Orthorhombic Nb3MoRu4 from first principles

The starting structure is that of NbRu (P4/mmm), with 1/4 of the Nb replaced by Mo in one ordered arrangement.

VASP relaxed the cell in r2SCAN, with PBE PAW potentials (Nb_sv, Mo_sv, Ru_pv), a 450 eV cutoff, Gaussian smearing of 0.1 eV. That geometry also served for LDA (GPAW). A copy was also relaxed with PBEsol (VASP).

Computing times, on virtual CPUs of a shared Intel Xeon server
Method | k-points | One run
r2SCAN (VASP) | 13×7×6 | not given
r2SCAN (GPAW) | 13×7×6 | 7.9 min on 8 CPUs
PBEsol (VASP) | 13×7×6 | not given
LDA (GPAW) | 13×7×6 | 5 min on 6 CPUs
LAK (VASP) | 13×7×6 | not given
One run is the wall time to compute the 8-atom cell from scratch, at fixed geometry with those k-points, plus any analysis of its bands, orbitals and charges, which differs between methods.

A machine-learned potential finds that this structure, once disturbed, distorts and gains at least 47 meV per atom. The density of states is a broadened average over interpolated bands, and can be 20% or more from the value at the Fermi level itself.

Orthorhombic, Pmmm (No. 47), with a = 2.977 Å, b = 6.008 Å, c = 6.972 Å
Nb 1a (0, 0, 0), 1e (0, 1/2, 0), 1g (0, 1/2, 1/2)
Mo 1c (0, 0, 1/2)
Ru 4v (1/2, 0.250, 0.268)

Property | Method and value
Formation energy (eV/atom) | r2SCAN gives −0.115, PBEsol gives −0.071
Volume per atom (Å³) | r2SCAN gives 15.59, PBEsol gives 15.23
Density of states at E_F (states/eV per atom) | r2SCAN gives 1.04, PBEsol gives 1.21, LDA gives 1.15

It has no band gap in r2SCAN, and the states at the Fermi level are mainly Ru d and Nb d. The machine-learned potential SevenNet-l3i5 has no result, as it relaxes the crystal to another structure.